Relaxed structures: MnB2

In MnB2, one B atom in 16 was replaced by N, Al or Ga. All runs used one cell of 24 atoms, in which the atoms and the lattice relaxed.

N substituting for B in MnB2 (P6/mmm), 1 in 16, spin-polarized, relaxed in PBEsol:
{"group": "P-6m2", "cell": {"a": 5.909, "c": 5.922}, "sites": [["B", "1b", 0, 0, 0.5], ["B", "1e", "2/3", "1/3", 0], ["B", "1f", "2/3", "1/3", 0.5], ["B", "3j", 0.1545, 0.309, 0], ["B", "3j", 0.5003, 0.0006, 0], ["B", "3k", 0.0034, 0.5017, 0.5], ["B", "3k", 0.1653, 0.3305, 0.5], ["Mn", "2h", "1/3", "2/3", 0.2568], ["Mn", "6n", 0.3541, 0.177, 0.2721], ["N", "1a", 0, 0, 0]]}

N substituting for B in MnB2 (P6/mmm), 1 in 16, spin-polarized, relaxed in r2SCAN:
{"group": "P3m1", "cell": {"a": 5.96, "c": 6.286}, "sites": [["B", "1a", 0, 0, 0.25], ["B", "1a", 0, 0, 0.7501], ["B", "1b", "1/3", "2/3", 0.7502], ["B", "3d", 0.0038, 0.5019, 0.75], ["B", "3d", 0.0168, 0.5084, 0.25], ["B", "3d", 0.3313, 0.1657, 0.2499], ["B", "3d", 0.3348, 0.1674, 0.75], ["Mn", "1c", "2/3", "1/3", 0.5025], ["Mn", "1c", "2/3", "1/3", 0.9973], ["Mn", "3d", 0.1575, 0.315, 0.5131], ["Mn", "3d", 0.1575, 0.315, 0.987], ["N", "1b", "1/3", "2/3", 0.2502]]}

Al substituting for B in MnB2 (P6/mmm), 1 in 16, spin-polarized, relaxed in PBEsol:
{"group": "P3m1", "cell": {"a": 6.118, "c": 5.766}, "sites": [["Al", "1c", "2/3", "1/3", 0.7929], ["B", "1a", 0, 0, 0.2696], ["B", "1a", 0, 0, 0.7454], ["B", "1c", "2/3", "1/3", 0.2311], ["B", "3d", 0.0375, 0.5187, 0.7353], ["B", "3d", 0.1646, 0.3293, 0.7483], ["B", "3d", 0.1676, 0.3351, 0.2518], ["B", "3d", 0.5009, 0.0018, 0.2461], ["Mn", "1b", "1/3", "2/3", 0.0124], ["Mn", "1b", "1/3", "2/3", 0.4729], ["Mn", "3d", 0.297, 0.1485, 0.0202], ["Mn", "3d", 0.3337, 0.1669, 0.4903]]}

Ga substituting for B in MnB2 (P6/mmm), 1 in 16, spin-polarized, relaxed in PBEsol:
{"group": "P3m1", "cell": {"a": 6.102, "c": 5.844}, "sites": [["B", "1a", 0, 0, 0.2501], ["B", "1a", 0, 0, 0.75], ["B", "1b", "1/3", "2/3", 0.2499], ["B", "3d", 0.0018, 0.5009, 0.25], ["B", "3d", 0.3289, 0.1644, 0.75], ["B", "3d", 0.335, 0.1675, 0.25], ["B", "3d", 0.519, 0.038, 0.7499], ["Ga", "1b", "1/3", "2/3", 0.7501], ["Mn", "1c", "2/3", "1/3", 0.02], ["Mn", "1c", "2/3", "1/3", 0.48], ["Mn", "3d", 0.1582, 0.3163, 0.0181], ["Mn", "3d", 0.1582, 0.3165, 0.482]]}

Ga substituting for B in MnB2 (P6/mmm), 1 in 16, spin-polarized, relaxed in r2SCAN:
{"group": "P3m1", "cell": {"a": 6.157, "c": 6.118}, "sites": [["B", "1a", 0, 0, 0.2499], ["B", "1a", 0, 0, 0.7499], ["B", "1b", "1/3", "2/3", 0.25], ["B", "3d", 0.0009, 0.5005, 0.25], ["B", "3d", 0.3319, 0.166, 0.75], ["B", "3d", 0.3368, 0.1684, 0.25], ["B", "3d", 0.5173, 0.0345, 0.7501], ["Ga", "1b", "1/3", "2/3", 0.75], ["Mn", "1c", "2/3", "1/3", 0.0104], ["Mn", "1c", "2/3", "1/3", 0.4899], ["Mn", "3d", 0.1587, 0.3175, 0.0139], ["Mn", "3d", 0.1588, 0.3175, 0.486]]}
